Relaxed structures: Fe3Al

In Fe3Al, every Al atom was replaced by Si or Ga. Each began in the structure of Fe3Al, and the atoms and the lattice relaxed within its symmetry.

Fe3Si (Fm-3m), held on the lattice of Fe3Al, spin-polarized, relaxed in PBEsol (GPAW):
{"group": "Fm-3m", "cell": {"a": 5.686}, "sites": [["Fe", "4b", 0, 0, 0.5], ["Fe", "8c", 0.25, 0.25, 0.25], ["Si", "4a", 0, 0, 0]]}
